Relaxed structures: CdHgBr4

Biaxial strain was applied to CdHgBr4 in the (001) plane. Positive strain is tensile. The atoms and the rest of the lattice relaxed, so that the only stress is the imposed one.

CdHgBr4 (P-4m2), -0.75% biaxial strain in the (001) plane, relaxed in PBE+D3(BJ) (VASP):
{"group": "P-4m2", "cell": {"a": 4.143, "c": 11.54}, "sites": [["Br", "2g", 0, 0.5, 0.3548], ["Br", "2g", 0, 0.5, 0.8595], ["Cd", "1b", 0.5, 0.5, 0], ["Hg", "1d", 0, 0, 0.5]]}

CdHgBr4 (P-4m2), +0.75% biaxial strain in the (001) plane, relaxed in PBE+D3(BJ) (VASP):
{"group": "P-4m2", "cell": {"a": 4.205, "c": 11.261}, "sites": [["Br", "2g", 0, 0.5, 0.3543], ["Br", "2g", 0, 0.5, 0.859], ["Cd", "1b", 0.5, 0.5, 0], ["Hg", "1d", 0, 0, 0.5]]}

CdHgBr4 (P-4m2), +1.5% biaxial strain in the (001) plane, relaxed in PBE+D3(BJ) (VASP):
{"group": "P-4m2", "cell": {"a": 4.237, "c": 11.115}, "sites": [["Br", "2g", 0, 0.5, 0.3539], ["Br", "2g", 0, 0.5, 0.8587], ["Cd", "1b", 0.5, 0.5, 0], ["Hg", "1d", 0, 0, 0.5]]}

CdHgBr4 (P-4m2), +1.5% biaxial strain in the (001) plane, other dimensions held, relaxed in PBE+D3(BJ) (VASP):
{"group": "P-4m2", "cell": {"a": 4.237, "c": 11.401}, "sites": [["Br", "2g", 0, 0.5, 0.3569], ["Br", "2g", 0, 0.5, 0.8615], ["Cd", "1b", 0.5, 0.5, 0], ["Hg", "1d", 0, 0, 0.5]]}
